Cubic Ca2NiWO6 from first principles

Ca2NiWO6 was built from Sr2NiWO6 (Fm-3m) by replacing Sr by Ca.

Structure relaxed by PBEsol in the program VASP. Also run on that structure: the hybrid HSE06 (VASP), LDA+U (Quantum ESPRESSO; U = 5.5 eV on Ni 3d with atomic projectors) and all-electron WC+U (FLEUR; U = 5.5 eV on Ni 3d (fully localised limit, J = 0)).

Computing times, on virtual CPUs of a shared server
Method | k-points | One run
PBEsol (VASP) | 6×6×6 | not given
LDA+U (Quantum ESPRESSO) | 6×6×6 | 3.9 min on 2 CPUs
r2SCAN (VASP) | 6×6×6 | not given
HSE06 (VASP) | 3×3×3 | not given
One run is the wall time to compute the 10-atom cell from scratch, at fixed geometry with those k-points, plus any analysis of its bands, orbitals and charges, which differs between methods.

A machine-learned potential finds that this structure, once disturbed, distorts and gains at least 87 meV per atom. The HSE06 k-mesh misses a band edge, which was reached by a step of 0.28 eV along the PBEsol bands. Spin-orbit coupling is left out of the properties listed below, though the crystal holds W. The spins were started parallel, and another order may lie lower.

Property | Method and value
Band gap (eV) | PBEsol gives 0.82, HSE06 gives 3.44, LDA+U gives 2.08, WC+U gives 2.39
Formation energy (eV/atom) | PBEsol gives −2.313
Spin moment per atom (μB) | PBEsol gives 0.20, HSE06 gives 0.20, LDA+U gives 0.20, WC+U gives 0.20
Volume per atom (Å³) | PBEsol gives 11.57
Bulk modulus (GPa) | PBEsol gives 169
Shear modulus (GPa) | PBEsol gives 74

In PBEsol the valence edge is mainly Ni d and O p; the conduction edge is mainly Ni d.

At 0 K, PBEsol finds it unstable, with imaginary vibration at the zone centre (down to 221i cm⁻¹).

data_Ca2NiWO6
_symmetry_space_group_name_H-M 'Fm-3m'
_symmetry_Int_Tables_number 225
_cell_length_a 7.734
_cell_length_b 7.734
_cell_length_c 7.734
_cell_angle_alpha 90
_cell_angle_beta 90
_cell_angle_gamma 90
loop_
_atom_site_label
_atom_site_fract_x
_atom_site_fract_y
_atom_site_fract_z
O1 0 0 0.2535
Ni1 0 0 0
Ca1 0.25 0.25 0.25
W1 0 0 0.5

Ni has 6 O at 1.96 Å; W has 6 O at 1.91 Å.